Relaxed structures: ScAlN2

In ScAlN2, one Al atom in 8 (site 3 of 3) was replaced by Si, Ge or Sn. All runs used one cell of 32 atoms, in which the atoms and the lattice relaxed.

ScAlN2 (C2/m), relaxed in r2SCAN (VASP):
{"group": "C2/m", "cell": {"a": 13.31, "b": 3.032, "c": 10.077, "beta": 128.59}, "sites": [["Al", "2a", 0, 0, 0], ["Al", "2d", 0, 0.5, 0.5], ["Al", "4i", 0.1254, 0, 0.3785], ["N", "4i", 0.051, 0, 0.6697], ["N", "4i", 0.0628, 0.5, 0.1881], ["N", "4i", 0.1809, 0, 0.0618], ["N", "4i", 0.1837, 0.5, 0.5459], ["Sc", "4i", 0.1201, 0.5, 0.869], ["Sc", "4i", 0.2497, 0, 0.7413]]}

ScAlN2 (C2/m), relaxed in PBEsol (VASP):
{"group": "C2/m", "cell": {"a": 13.275, "b": 3.023, "c": 10.036, "beta": 128.64}, "sites": [["Al", "2a", 0, 0, 0], ["Al", "2d", 0, 0.5, 0.5], ["Al", "4i", 0.1251, 0, 0.377], ["N", "4i", 0.0519, 0, 0.6711], ["N", "4i", 0.0627, 0.5, 0.1878], ["N", "4i", 0.182, 0, 0.0623], ["N", "4i", 0.1837, 0.5, 0.5465], ["Sc", "4i", 0.1207, 0.5, 0.8695], ["Sc", "4i", 0.2491, 0, 0.741]]}

Si substituting for Al (site 3 of 3) in ScAlN2 (C2/m), 1 in 8, relaxed in r2SCAN (VASP):
32
Lattice="0.0004 -6.0007 -0.0008 6.6963 -1.5007 0.0387 0.3986 1.5011 7.864" pbc="T T T"
N 2.024 -5.996 0.481
N 2.033 -3.005 0.489
Sc 4.25 -5.998 1.023
Sc 4.247 -3.006 1.037
N 6.34 -6.012 1.521
N 6.326 -2.987 1.54
Sc 1.705 -4.495 2.007
Sc 1.7 -1.507 2.01
N 3.913 -4.566 2.69
N 3.903 -1.438 2.683
Al 5.993 -4.511 3.005
Al 5.904 -1.487 2.983
N 1.42 -2.997 3.584
N 1.542 -0.001 3.618
Al 3.499 -3.002 3.938
Si 3.378 0.003 3.928
N 5.819 -6.01 4.309
N 5.764 -2.991 4.299
Al 1.093 -4.491 4.897
Al 1.089 -1.507 4.896
N 3.189 -4.551 5.227
N 3.189 -1.447 5.225
Sc 5.378 -4.508 5.843
Sc 5.383 -1.493 5.847
N 0.762 -2.993 6.371
N 0.753 -0.008 6.389
Sc 2.854 -2.999 6.843
Sc 2.847 0 6.862
N 5.068 -2.997 7.394
N 5.072 -0.004 7.403
Al 0.396 -1.502 7.826
Al 7.092 -0.002 7.89

Si substituting for Al (site 3 of 3) in ScAlN2 (C2/m), 1 in 8, relaxed in PBEsol (VASP):
32
Lattice="0.0007 -5.9892 -0.0022 6.653 -1.4981 0.0324 0.3891 1.5001 7.8314" pbc="T T T"
N 2.021 -5.985 0.478
N 2.028 -2.999 0.487
Sc 4.217 -5.987 1.011
Sc 4.212 -3 1.03
N 6.302 -6.001 1.503
N 6.287 -2.984 1.522
Sc 1.703 -4.488 2.001
Sc 1.698 -1.503 2.005
N 3.884 -4.554 2.659
N 3.873 -1.438 2.653
Al 5.961 -4.499 2.976
Al 5.888 -1.487 2.956
N 1.388 -2.996 3.56
N 1.516 0.001 3.594
Al 3.497 -2.996 3.921
Si 3.405 0.002 3.912
N 5.71 -5.996 4.282
N 5.703 -2.984 4.282
Al 1.087 -4.485 4.885
Al 1.078 -1.501 4.881
N 3.166 -4.539 5.21
N 3.163 -1.445 5.208
Sc 5.333 -4.495 5.818
Sc 5.336 -1.49 5.822
N 0.75 -2.989 6.342
N 0.741 -0.001 6.356
Sc 2.834 -2.991 6.811
Sc 2.827 0.002 6.833
N 5.019 -2.989 7.358
N 5.022 -0.003 7.366
Al 0.388 -1.496 7.805
Al 7.041 -5.988 7.85

Ge substituting for Al (site 3 of 3) in ScAlN2 (C2/m), 1 in 8, relaxed in r2SCAN (VASP):
32
Lattice="0.0009 -6.0507 -0.0039 6.6654 -1.5137 0.0141 0.3684 1.5176 7.9014" pbc="T T T"
Al 0 -3.025 -0.002
Al 0 0 0
N 2.016 -6.049 0.49
N 2.011 -3.026 0.49
Sc 4.237 -6.051 1.012
Sc 4.232 -3.028 1.019
N 6.313 -6.056 1.497
N 6.307 -3.02 1.515
Sc 1.699 -4.536 2.027
Sc 1.704 -1.518 2.029
N 3.908 -4.539 2.639
N 3.904 -1.511 2.637
Al 5.974 -4.527 2.997
Al 5.945 -1.522 2.986
N 1.35 -3.028 3.595
N 1.374 0.004 3.617
Al 3.517 -3.023 3.956
Ge 3.517 0.002 3.958
N 5.661 -6.051 4.295
N 5.685 -3.019 4.317
Al 1.09 -4.524 4.926
Al 1.06 -1.52 4.914
N 3.131 -4.536 5.274
N 3.127 -1.508 5.273
Sc 5.331 -4.529 5.883
Sc 5.335 -1.511 5.885
N 0.728 -3.027 6.397
N 0.722 0.009 6.415
Sc 2.803 -3.019 6.893
Sc 2.798 0.004 6.899
N 5.024 -3.02 7.421
N 5.019 0.003 7.422

Ge substituting for Al (site 3 of 3) in ScAlN2 (C2/m), 1 in 8, relaxed in PBEsol (VASP):
32
Lattice="0.0009 -6.0325 -0.0028 6.648 -1.5091 0.0153 0.3686 1.5117 7.8624" pbc="T T T"
Al 0 -3.016 -0.001
Al 0 0 0
N 2.021 -6.031 0.491
N 2.017 -3.017 0.492
Sc 4.221 -6.033 1.007
Sc 4.216 -3.019 1.015
N 6.298 -6.037 1.49
N 6.292 -3.012 1.504
Sc 1.7 -4.522 2.019
Sc 1.704 -1.513 2.02
N 3.897 -4.527 2.618
N 3.893 -1.506 2.615
Al 5.964 -4.515 2.974
Al 5.937 -1.517 2.964
N 1.351 -3.019 3.572
N 1.371 0.003 3.591
Al 3.509 -3.015 3.937
Ge 3.508 0.001 3.939
N 5.646 -6.033 4.283
N 5.667 -3.011 4.303
Al 1.08 -4.513 4.911
Al 1.053 -1.515 4.901
N 3.125 -4.524 5.259
N 3.12 -1.503 5.257
Sc 5.314 -4.516 5.855
Sc 5.317 -1.508 5.856
N 0.725 -3.018 6.371
N 0.72 0.007 6.385
Sc 2.802 -3.011 6.86
Sc 2.797 0.003 6.868
N 5.001 -3.013 7.383
N 4.996 0.001 7.384

Sn substituting for Al (site 3 of 3) in ScAlN2 (C2/m), 1 in 8, relaxed in r2SCAN (VASP):
32
Lattice="0.0007 -6.1212 -0.0034 6.6815 -1.5311 -0.0064 0.3449 1.5347 7.9609" pbc="T T T"
Al 0 -3.061 -0.002
Al 0 0 0
N 2.02 -6.123 0.496
N 2.009 -3.059 0.488
Sc 4.258 -6.122 0.99
Sc 4.251 -3.062 0.999
N 6.327 -6.12 1.477
N 6.331 -3.057 1.498
Sc 1.689 -4.578 2.015
Sc 1.702 -1.546 2.016
N 3.934 -4.529 2.595
N 3.938 -1.589 2.597
Al 5.996 -4.558 2.999
Al 5.988 -1.563 3
N 1.344 -3.056 3.606
N 1.296 -0.001 3.621
Al 3.514 -3.059 3.976
Sn 3.513 0.002 3.977
N 5.731 -6.116 4.33
N 5.683 -3.062 4.345
Al 1.039 -4.554 4.951
Al 1.031 -1.56 4.952
N 3.089 -4.529 5.354
N 3.093 -1.589 5.356
Sc 5.325 -4.571 5.935
Sc 5.338 -1.539 5.936
N 0.696 -3.06 6.453
N 0.7 0.003 6.474
Sc 2.776 -3.055 6.952
Sc 2.769 0.005 6.961
N 5.018 -3.059 7.463
N 5.008 0.006 7.455

Sn substituting for Al (site 3 of 3) in ScAlN2 (C2/m), 1 in 8, relaxed in PBEsol (VASP):
32
Lattice="0.0008 -6.0989 -0.0042 6.6662 -1.5257 -0.0033 0.3481 1.5301 7.9186" pbc="T T T"
Al 0 -3.049 -0.002
Al 0 0 0
N 2.025 -6.101 0.497
N 2.013 -3.047 0.49
Sc 4.242 -6.1 0.985
Sc 4.238 -3.052 0.992
N 6.313 -6.099 1.476
N 6.319 -3.046 1.486
Sc 1.691 -4.563 2.009
Sc 1.703 -1.541 2.009
N 3.925 -4.511 2.57
N 3.929 -1.583 2.572
Al 5.988 -4.545 2.974
Al 5.977 -1.553 2.972
N 1.349 -3.044 3.583
N 1.296 -0.001 3.595
Al 3.508 -3.047 3.956
Sn 3.507 0.002 3.958
N 5.719 -6.093 4.316
N 5.666 -3.05 4.328
Al 1.038 -4.541 4.939
Al 1.027 -1.549 4.938
N 3.086 -4.512 5.339
N 3.09 -1.583 5.341
Sc 5.312 -4.554 5.902
Sc 5.324 -1.532 5.903
N 0.697 -3.049 6.425
N 0.702 0.005 6.435
Sc 2.777 -3.043 6.919
Sc 2.773 0.006 6.926
N 5.003 -3.047 7.421
N 4.99 0.007 7.414
